Relaxed structures: CaCl2

Hydrostatic pressure was applied to CaCl2. The atoms and the lattice relaxed at each pressure.

CaCl2 (P42/mnm), relaxed in SCAN (VASP):
{"group": "P4_2/mnm", "cell": {"a": 6.376, "c": 4.149}, "sites": [["Ca", "2a", 0, 0, 0], ["Cl", "4f", 0.1975, 0.8025, 0.5]]}

CaCl2 (P42/mnm), at 1.5 GPa, relaxed in r2SCAN (VASP):
{"group": "P4_2/mnm", "cell": {"a": 6.317, "c": 4.128}, "sites": [["Ca", "2a", 0, 0, 0], ["Cl", "4f", 0.1977, 0.8023, 0.5]]}

CaCl2 (P42/mnm), at 1.5 GPa, relaxed in SCAN (VASP):
{"group": "P4_2/mnm", "cell": {"a": 6.288, "c": 4.106}, "sites": [["Ca", "2a", 0, 0, 0], ["Cl", "4f", 0.1979, 0.8021, 0.5]]}

CaCl2 (P42/mnm), at 3 GPa, relaxed in r2SCAN (VASP):
{"group": "P4_2/mnm", "cell": {"a": 6.243, "c": 4.091}, "sites": [["Ca", "2a", 0, 0, 0], ["Cl", "4f", 0.1981, 0.8019, 0.5]]}

CaCl2 (P42/mnm), at 3 GPa, relaxed in SCAN (VASP):
{"group": "P4_2/mnm", "cell": {"a": 6.226, "c": 4.065}, "sites": [["Ca", "2a", 0, 0, 0], ["Cl", "4f", 0.1984, 0.8016, 0.5]]}

CaCl2 (P42/mnm), at 6 GPa, relaxed in r2SCAN (VASP):
{"group": "P4_2/mnm", "cell": {"a": 6.123, "c": 4.027}, "sites": [["Ca", "2a", 0, 0, 0], ["Cl", "4f", 0.1987, 0.8013, 0.5]]}

CaCl2 (P42/mnm), at 6 GPa, relaxed in SCAN (VASP):
{"group": "P4_2/mnm", "cell": {"a": 6.097, "c": 4.023}, "sites": [["Ca", "2a", 0, 0, 0], ["Cl", "4f", 0.1983, 0.8017, 0.5]]}
